Crystal record: CoPtGe8 (C222)

This crystal was modelled from PtSn4 (Ccce) by replacing 50% of the Pt by Co in an ordered pattern, then replacing Sn by Ge.

VASP relaxed the cell in r2SCAN, with PBE PAW potentials (Co, Ge_d, Pt), a 500 eV cutoff, Gaussian smearing of 0.1 eV. That geometry also served for N12 (VASP). A copy was also relaxed with PBEsol (GPAW) and the machine-learned potential PET-OMat-S.

Computing times, on virtual CPUs of a shared Intel Xeon server
Method | k-points | One run
r2SCAN (VASP) | 5×5×5 | not given
r2SCAN (GPAW) | 5×5×5 | 3.9 min on 4 CPUs
PBEsol (GPAW) | 5×5×5 | 2.1 min on 2 CPUs
N12 (VASP) | 5×5×5 | not given
PET-OMat-S | n/a | under 1 s on 1 CPU
PBEsol+DMFT (w2dynamics) | 6×6×6 | not given
One run is the wall time to compute the 10-atom cell from scratch, at fixed geometry with those k-points, plus any analysis of its bands, orbitals and charges, which differs between methods. DMFT's k-points and times are for primitive cells, which can have fewer atoms, and one run covers its bands and all the iterations of its loop.

The properties listed below are for a state with no moment on Co. N12 is a nonseparable gradient functional of the Minnesota family, fitted to molecules and solids. The density of states is a broadened average over interpolated bands, and can be 20% or more from the value at the Fermi level itself.

The crystal is orthorhombic (C222). Its primitive cell in fractional coordinates:
a, b, c = 5.86, 5.86, 5.719 Å; α, β, γ = 90°, 90°, 121.24°
Ge 0.2914 0.028 0.8242
Ge 0.1887 0.4461 0.6536
Ge 0.7086 0.972 0.8242
Ge 0.8113 0.5539 0.6536
Ge 0.028 0.2914 0.1758
Ge 0.4461 0.1887 0.3464
Ge 0.972 0.7086 0.1758
Ge 0.5539 0.8113 0.3464
Co 0 0 0.5
Pt 0.5 0.5 0

Property | Method and value
Formation energy (eV/atom) | r2SCAN gives 0.045, PBEsol gives −0.142, PET-OMat-S gives −0.086
Volume per atom (Å³) | r2SCAN gives 16.79, PBEsol gives 16.58, PET-OMat-S gives 17.45
Bulk modulus (GPa) | PET-OMat-S gives 74
Density of states at E_F (states/eV per atom) | r2SCAN gives 0.32, PBEsol gives 0.39, N12 gives 0.39

It has no band gap in r2SCAN, and the states at the Fermi level are mainly Ge p and Co d. Dynamical mean-field theory (PBEsol+DMFT in w2dynamics; U = 7.3 eV and J = 0.88 eV on Co d) describes the paramagnet at 600 K. Such results depend on U and J. The paramagnet is a Fermi liquid. It has a mass enhancement of 1.1 and no large unscreened d moment.

At 0 K, PET-OMat-S finds no imaginary vibration in a supercell of 80 atoms. In r2SCAN it is unstable against its elements.